Relaxed structures: NiAu2Zn

Films of NiAu2Zn with (110) faces were cut to different thicknesses. Each has the bulk's composition, and bare surfaces. The in-plane lattice was held at the bulk's, and all atoms relaxed.

NiAu2Zn (P4mm), relaxed in r2SCAN:
{"group": "P4mm", "cell": {"a": 2.885, "c": 7.041}, "sites": [["Au", "1a", 0, 0, 0.4526], ["Au", "1b", 0.5, 0.5, 0.7581], ["Ni", "1a", 0, 0, 0.0014], ["Zn", "1b", 0.5, 0.5, 0.196]]}

NiAu2Zn (P4mm), relaxed in PBEsol:
{"group": "P4mm", "cell": {"a": 2.851, "c": 7.06}, "sites": [["Au", "1a", 0, 0, 0.4548], ["Au", "1b", 0.5, 0.5, 0.7561], ["Ni", "1a", 0, 0, 0.9995], ["Zn", "1b", 0.5, 0.5, 0.1976]]}

NiAu2Zn (P4mm), relaxed in r2SCAN+rVV10:
{"group": "P4mm", "cell": {"a": 2.871, "c": 6.999}, "sites": [["Au", "1a", 0, 0, 0.4529], ["Au", "1b", 0.5, 0.5, 0.7574], ["Ni", "1a", 0, 0, 0.0012], ["Zn", "1b", 0.5, 0.5, 0.1964]]}

The (110) surface of NiAu2Zn (P4mm), 4.0 Å film, relaxed in r2SCAN:
8
Lattice="7.0444 0 0 0 4.0788 0 0 0 15.0161" pbc="T T F"
Zn 5.602 0 6.27
Au 1.751 0 6.503
Au 3.957 2.039 6.457
Ni 6.949 2.039 6.769
Ni 6.949 0 8.247
Au 1.751 2.039 8.513
Au 3.957 0 8.559
Zn 5.602 2.039 8.746

The (110) surface of NiAu2Zn (P4mm), 4.0 Å film, relaxed in PBEsol:
8
Lattice="7.0605 0 0 0 4.0322 0 0 0 15.0161" pbc="T T F"
Zn 5.601 0 6.304
Au 1.778 0 6.509
Au 3.923 2.016 6.484
Ni 6.999 2.016 6.769
Ni 6.999 0 8.247
Au 3.923 0 8.532
Au 1.778 2.016 8.507
Zn 5.601 2.016 8.713

The (110) surface of NiAu2Zn (P4mm), 4.0 Å film, relaxed in r2SCAN+rVV10:
8
Lattice="6.9984 0 0 0 4.061 0 0 0 15.0161" pbc="T T F"
Zn 5.568 0 6.268
Au 1.741 0 6.5
Au 3.924 2.031 6.464
Ni 6.907 2.031 6.766
Ni 6.907 0 8.25
Au 1.741 2.031 8.516
Au 3.924 0 8.552
Zn 5.568 2.031 8.748

The (110) surface of NiAu2Zn (P4mm), 6.0 Å film, relaxed in r2SCAN:
12
Lattice="7.0444 0 0 0 4.0788 0 0 0 17.0322" pbc="T T F"
Zn 5.684 0 6.383
Au 3.976 2.039 6.402
Au 1.645 0 6.476
Ni 7.019 2.039 6.707
Au 3.8 0 8.516
Ni 6.998 0 8.516
Au 1.804 2.039 8.516
Zn 5.526 2.039 8.516
Ni 7.019 2.039 10.326
Au 1.645 0 10.556
Zn 5.684 0 10.649
Au 3.976 2.039 10.63

The (110) surface of NiAu2Zn (P4mm), 6.0 Å film, relaxed in PBEsol:
12
Lattice="7.0605 0 0 0 4.0322 0 0 0 17.0322" pbc="T T F"
Zn 5.679 0 6.414
Au 1.686 0 6.5
Au 3.916 2.016 6.453
Ni 0.001 2.016 6.724
Au 3.814 0 8.516
Ni 7.038 0 8.516
Au 1.82 2.016 8.516
Zn 5.544 2.016 8.516
Ni 0.001 2.016 10.308
Au 1.686 0 10.532
Zn 5.679 0 10.618
Au 3.916 2.016 10.579

The (110) surface of NiAu2Zn (P4mm), 6.0 Å film, relaxed in r2SCAN+rVV10:
12
Lattice="6.9984 0 0 0 4.061 0 0 0 17.0322" pbc="T T F"
Zn 5.641 0 6.385
Au 3.928 2.031 6.414
Au 1.65 0 6.482
Ni 6.978 2.031 6.703
Au 3.786 0 8.516
Ni 6.953 0 8.516
Au 1.792 2.031 8.516
Zn 5.495 2.031 8.516
Ni 6.978 2.031 10.329
Au 1.65 0 10.55
Zn 5.641 0 10.647
Au 3.928 2.031 10.619

The (110) surface of NiAu2Zn (P4mm), 8.1 Å film, relaxed in r2SCAN:
16
Lattice="7.0444 0 0 0 4.0788 0 0 0 19.0484" pbc="T T F"
Zn 5.726 0 6.316
Au 1.612 0 6.435
Au 4.093 2.039 6.405
Ni 6.959 2.039 6.711
Au 3.769 0 8.434
Ni 7.04 0 8.491
Au 1.745 2.039 8.485
Zn 5.574 2.039 8.628
Zn 5.574 0 10.421
Au 1.745 0 10.564
Au 3.769 2.039 10.615
Ni 7.04 2.039 10.557
Ni 6.959 0 12.337
Au 4.093 0 12.643
Au 1.612 2.039 12.613
Zn 5.726 2.039 12.732

The (110) surface of NiAu2Zn (P4mm), 8.1 Å film, relaxed in PBEsol:
16
Lattice="7.0605 0 0 0 4.0322 0 0 0 19.0484" pbc="T T F"
Zn 5.693 0 6.374
Au 1.682 0 6.482
Au 4.001 2.016 6.465
Ni 7.006 2.016 6.722
Ni 0.01 0 8.488
Au 3.791 0 8.473
Au 1.757 2.016 8.504
Zn 5.6 2.016 8.614
Zn 5.6 0 10.434
Au 1.757 0 10.544
Ni 0.01 2.016 10.561
Au 3.791 2.016 10.576
Ni 7.006 0 12.326
Au 4.001 0 12.584
Au 1.682 2.016 12.566
Zn 5.693 2.016 12.674

The (110) surface of NiAu2Zn (P4mm), 8.1 Å film, relaxed in r2SCAN+rVV10:
16
Lattice="6.9984 0 0 0 4.061 0 0 0 19.0484" pbc="T T F"
Zn 5.666 0 6.331
Au 1.636 0 6.445
Au 4.015 2.031 6.422
Ni 6.924 2.031 6.703
Au 3.761 0 8.452
Ni 6.995 0 8.481
Au 1.733 2.031 8.494
Zn 5.551 2.031 8.618
Zn 5.551 0 10.43
Au 1.733 0 10.554
Au 3.761 2.031 10.596
Ni 6.995 2.031 10.568
Ni 6.924 0 12.345
Au 4.015 0 12.626
Au 1.636 2.031 12.603
Zn 5.666 2.031 12.717
